Relaxed structures: Pb4SnSe4Te

Films of Pb4SnSe4Te with (11-20) faces were cut to different thicknesses. Each has the bulk's composition, and bare surfaces. The in-plane lattice was held at the bulk's, and all atoms relaxed.

The (11-20) surface of Pb4SnSe4Te (R3m), 4.3 Å film, relaxed in PBEsol (Quantum ESPRESSO):
20
Lattice="17.8772 0.0002 0 -1.0519 7.4366 0 0 0 15.1705" pbc="T T F"
Te 15.165 5.912 6.416
Pb 6.841 2.233 6.558
Pb 9.983 5.322 6.551
Pb 2.648 6.6 6.59
Sn 14.099 0.881 6.677
Se 1.645 1.393 6.735
Pb -0.482 3.588 6.698
Se 12.09 3.084 6.799
Se 4.767 4.409 6.826
Se 8.958 0.045 6.853
Se 5.293 0.69 8.344
Se 8.432 3.764 8.317
Se 1.119 5.111 8.436
Se 11.564 6.802 8.371
Sn 13.573 4.599 8.494
Pb -1.008 7.306 8.473
Pb 10.509 1.604 8.619
Pb 3.174 2.881 8.58
Pb 6.315 5.951 8.613
Te 15.691 2.193 8.754

The (11-20) surface of Pb4SnSe4Te (R3m), 6.5 Å film, relaxed in PBEsol (Quantum ESPRESSO):
30
Lattice="17.8772 0.0002 0 -1.0519 7.4366 0 0 0 17.3411" pbc="T T F"
Te 15.296 5.814 6.45
Sn 13.806 0.886 6.627
Se 1.769 1.333 6.609
Pb 6.716 2.405 6.647
Pb -0.523 3.841 6.598
Se 4.894 4.322 6.599
Pb 9.839 5.395 6.626
Se 8.005 7.304 6.584
Se 12.217 2.886 6.678
Pb 2.537 6.841 6.651
Se 5.327 0.731 8.671
Pb 10.447 1.468 8.671
Te 15.721 2.151 8.671
Pb 3.198 2.97 8.671
Se 8.458 3.724 8.671
Sn 13.66 4.439 8.671
Se 1.143 5.167 8.671
Pb 6.313 5.949 8.671
Se 11.569 6.65 8.671
Pb -0.964 7.403 8.671
Sn 13.806 0.886 10.714
Se 1.769 1.333 10.732
Pb 6.716 2.405 10.694
Se 12.217 2.886 10.663
Pb -0.523 3.841 10.743
Se 4.894 4.322 10.742
Pb 9.839 5.395 10.715
Pb 2.537 6.841 10.69
Se 8.005 7.304 10.757
Te 15.296 5.814 10.891

The (11-20) surface of Pb4SnSe4Te (R3m), 8.7 Å film, relaxed in PBEsol (Quantum ESPRESSO):
40
Lattice="17.8772 0.0002 0 -1.0519 7.4366 0 0 0 19.5116" pbc="T T F"
Te 15.183 5.895 6.328
Se 1.715 1.448 6.529
Se 12.081 2.964 6.594
Pb -0.436 3.709 6.621
Se 4.797 4.428 6.604
Pb 9.938 5.311 6.647
Se 7.919 7.429 6.606
Sn 13.963 0.819 6.661
Pb 6.802 2.282 6.655
Pb 2.633 6.694 6.678
Sn 13.551 4.491 8.354
Pb -0.98 7.405 8.356
Se 5.308 0.718 8.519
Pb 10.489 1.502 8.496
Pb 3.187 2.957 8.462
Se 8.444 3.723 8.497
Se 1.107 5.148 8.545
Pb 6.322 5.956 8.479
Se 11.584 6.72 8.527
Te 15.718 2.206 8.613
Te 15.192 5.924 10.898
Se 8.97 0.004 11.015
Se 1.633 1.429 10.966
Pb 6.848 2.238 11.032
Se 12.11 3.002 10.985
Se 4.782 4.436 10.993
Pb 9.963 5.22 11.016
Pb 2.661 6.675 11.049
Sn 14.077 0.773 11.158
Pb -0.454 3.687 11.155
Pb 3.159 2.976 12.834
Se 5.323 0.709 12.908
Pb 10.464 1.593 12.865
Se 8.445 3.711 12.906
Sn 13.437 4.537 12.851
Pb 6.276 6.001 12.856
Se 11.555 6.683 12.917
Pb -0.962 7.427 12.891
Se 1.189 5.166 12.983
Te 15.709 2.177 13.183
